Crystal record: GdNiTl4 (Cmcm)

The starting structure is that of DyNiGa4 (Cmcm), with Dy replaced by Gd, and Ga replaced by Tl.

Method
VASP relaxed the atoms and the lattice in PBE+U, with PBE PAW potentials (Ni_pv, Gd, Tl_d), a 520 eV cutoff, Gaussian smearing of 0.1 eV, U = 6 eV on Gd f and 6×6×4 k-points along the computed cell's own vectors. The spins are collinear and spin–orbit coupling is left out, so no moment has an orbital part. An atom's moment is the part within a sphere round it, so the atoms' moments needn't add up to the cell's. In a test, a search of spin orders like the one below ended with antiparallel spins for three in four known antiferromagnets, and with parallel ones for seven in eight ferromagnets.

Computing times, on virtual CPUs of a shared server
Method | k-points | Work | Runs | Total CPU time
PBE+U (VASP) | 6×6×4 | 1 cell of 12 atoms, relaxed | 10 | 39 h
A total includes any relaxation, mostly from another method's geometry, and further runs for band edges, spin states, other properties or references, whose cells and meshes can differ.

The PBE+U formation energy is against the pure elements, each relaxed by the same method, and has no fitted corrections. In a test on known compounds, such values lay typically 0.05 eV per atom from measured enthalpies, and over 0.18 in one case of ten. It doesn't show whether the crystal is stable against other compounds.

Structure
The crystal is orthorhombic (Cmcm). Its 12-atom cell in extended XYZ format, in Å:
12
Lattice="2.3082 -8.7076 0 2.3082 8.7076 0 0 0 7.3664" pbc="T T T"
Ni 2.308 -3.805 1.842
Ni 2.308 3.805 5.525
Gd 2.308 2.273 1.842
Gd 2.308 -2.273 5.525
Tl 0 0 3.683
Tl 0 0 0
Tl 2.308 -1.164 1.842
Tl 2.308 1.164 5.525
Tl 2.308 5.477 3.402
Tl 2.308 -5.477 3.965
Tl 2.308 5.477 0.281
Tl 2.308 -5.477 7.085

Spin moments in μB, in the same order of atoms:
PBE+U: 0.00 0.00 6.96 6.96 0.00 0.00 0.00 0.00 0.00 0.00 0.00 0.00

Results
Property | Method and value
Net spin moment of the 12-atom cell | PBE+U gives 14.61 μB
Formation energy | PBE+U gives −0.039 eV/atom
Volume | PBE+U gives 24.68 Å³ per atom

In PBE+U the state given has parallel spins, and no gap or one of under 0.1 eV. Its spins started with sizes of 1.5 μB on Ni and 7 μB on Gd. The crystal was first relaxed from a start with the spin of Gd opposed to those of the 3d metals, and two other patterns of signs were then tried at that geometry. The first state is the one given. The nearest other had antiparallel spins that cancel, and lay within 1 meV per atom of Gd of it, above or below. So small a difference leaves the true order open. The relaxation kept the symmetry of the atoms and their starting spins. Any distortions of under 0.02 Å were then averaged out.